Relaxed structures: HfCo2B2

The amount of Rh in HfCo2B2 was varied, by putting it in place of one Co atom in cells of 25 and 10 atoms. In each cell the atoms and the lattice relaxed.

HfCo2B2 (I4/mmm), relaxed in rev-vdW-DF2 (Quantum ESPRESSO):
{"group": "I4/mmm", "cell": {"a": 3.435, "c": 8.456}, "sites": [["B", "4e", 0, 0, 0.3855], ["Co", "4d", 0, 0.5, 0.25], ["Hf", "2a", 0, 0, 0]]}

HfCo2B2 (I4/mmm), relaxed in r2SCAN+SOC (our DFT code):
{"group": "I4/mmm", "cell": {"a": 3.436, "c": 8.464}, "sites": [["B", "4e", 0, 0, 0.3837], ["Co", "4d", 0, 0.5, 0.25], ["Hf", "2a", 0, 0, 0]]}

Rh substituting for Co in HfCo2B2 (I4/mmm), 10% Rh, relaxed in r2SCAN (our DFT code):
{"group": "I-4", "cell": {"a": 7.752, "c": 8.494}, "sites": [["B", "4f", 0, 0.5, 0.1332], ["B", "8g", 0.1, 0.2003, 0.8667], ["B", "8g", 0.1035, 0.2076, 0.6371], ["Co", "2a", 0, 0, 0], ["Co", "8g", 0.1007, 0.7006, 0.0003], ["Co", "8g", 0.1009, 0.6955, 0.4998], ["Hf", "2d", 0, 0.5, 0.75], ["Hf", "8g", 0.1013, 0.2032, 0.2471], ["Rh", "2b", 0, 0, 0.5]]}

Rh substituting for Co in HfCo2B2 (I4/mmm), 10% Rh, relaxed in PBEsol (our DFT code):
{"group": "I-4", "cell": {"a": 7.714, "c": 8.48}, "sites": [["B", "4f", 0, 0.5, 0.1346], ["B", "8g", 0.0999, 0.2003, 0.8657], ["B", "8g", 0.1034, 0.2073, 0.638], ["Co", "2a", 0, 0, 0], ["Co", "8g", 0.1008, 0.7006, 0.0004], ["Co", "8g", 0.1009, 0.6954, 0.4998], ["Hf", "2d", 0, 0.5, 0.75], ["Hf", "8g", 0.1012, 0.2029, 0.2473], ["Rh", "2b", 0, 0, 0.5]]}

Rh substituting for Co in HfCo2B2 (I4/mmm), 10% Rh, relaxed in r2SCAN+SOC (our DFT code):
{"group": "I-4", "cell": {"a": 7.75, "c": 8.49}, "sites": [["B", "4f", 0, 0.5, 0.1334], ["B", "8g", 0.1, 0.2003, 0.8666], ["B", "8g", 0.1035, 0.2076, 0.6373], ["Co", "2a", 0, 0, 0], ["Co", "8g", 0.1007, 0.7006, 0.0003], ["Co", "8g", 0.1009, 0.6955, 0.4998], ["Hf", "2d", 0, 0.5, 0.75], ["Hf", "8g", 0.1013, 0.2032, 0.2471], ["Rh", "2b", 0, 0, 0.5]]}

Rh substituting for Co in HfCo2B2 (I4/mmm), 10% Rh, relaxed in HSE06 (our DFT code):
{"group": "I-4", "cell": {"a": 7.788, "c": 8.377}, "sites": [["B", "4f", 0, 0.5, 0.1285], ["B", "8g", 0.1001, 0.2003, 0.8709], ["B", "8g", 0.1034, 0.2075, 0.6336], ["Co", "2a", 0, 0, 0], ["Co", "8g", 0.1004, 0.7004, 0.0004], ["Co", "8g", 0.1007, 0.6963, 0.4999], ["Hf", "2d", 0, 0.5, 0.75], ["Hf", "8g", 0.1016, 0.2036, 0.2464], ["Rh", "2b", 0, 0, 0.5]]}

Rh substituting for Co in HfCo2B2 (I4/mmm), 25% Rh, relaxed in r2SCAN (our DFT code):
10
Lattice="-3.5119 -3.5119 0 3.516 -3.516 0 1.756 1.756 4.2559" pbc="T T T"
Hf -0.027 -3.485 0
Hf 0.029 -0.029 0
B -1.692 -1.758 0.965
B 1.694 -1.756 0.965
Co 1.759 -3.515 2.128
Co 0.001 -1.757 2.128
Rh 3.515 -1.759 2.128
Co 1.757 -0.001 2.128
B 0 -3.45 3.291
B 0.002 -0.064 3.291

Rh substituting for Co in HfCo2B2 (I4/mmm), 25% Rh, relaxed in PBEsol (our DFT code):
10
Lattice="-3.4939 -3.4939 0 3.4977 -3.4977 0 1.747 1.747 4.2493" pbc="T T T"
Hf -0.024 -3.47 0
Hf 0.026 -0.026 0
B -1.685 -1.749 0.957
B 1.687 -1.746 0.957
Co 1.75 -3.497 2.125
Co 0.001 -1.748 2.125
Rh 3.497 -1.75 2.125
Co 1.748 -0.001 2.125
B -0.001 -3.434 3.292
B 0.002 -0.062 3.292

Rh substituting for Co in HfCo2B2 (I4/mmm), 25% Rh, relaxed in rev-vdW-DF2 (Quantum ESPRESSO):
10
Lattice="-3.5112 -3.5112 0 3.5147 -3.5147 0 1.7556 1.7556 4.2502" pbc="T T T"
Hf -0.024 -3.487 0
Hf 0.026 -0.026 0
B -1.689 -1.758 0.948
B 1.691 -1.755 0.948
Co 1.758 -3.514 2.125
Co 0.001 -1.756 2.125
Rh 3.514 -1.758 2.125
Co 1.756 -0.001 2.125
B 0 -3.447 3.302
B 0.002 -0.066 3.302

Rh substituting for Co in HfCo2B2 (I4/mmm), 25% Rh, relaxed in r2SCAN+SOC (our DFT code):
10
Lattice="-3.5111 -3.5111 0 3.5153 -3.5153 0 1.7555 1.7555 4.2542" pbc="T T T"
Hf -0.027 -3.484 0
Hf 0.029 -0.029 0
B -1.692 -1.758 0.963
B 1.694 -1.755 0.963
Co 1.759 -3.514 2.127
Co 0.001 -1.757 2.127
Rh 3.514 -1.759 2.127
Co 1.757 -0.001 2.127
B 0 -3.449 3.291
B 0.002 -0.064 3.291

Rh substituting for Co in HfCo2B2 (I4/mmm), 25% Rh, relaxed in HSE06 (our DFT code):
10
Lattice="-3.5243 -3.5243 0 3.5284 -3.5284 0 1.7621 1.7621 4.2043" pbc="T T T"
Hf -0.031 -3.494 0
Hf 0.033 -0.033 0
B -1.698 -1.764 0.981
B 1.7 -1.762 0.981
Co 1.765 -3.527 2.102
Co 0.001 -1.763 2.102
Rh 3.527 -1.765 2.102
Co 1.763 -0.001 2.102
B 0 -3.462 3.223
B 0.002 -0.064 3.223
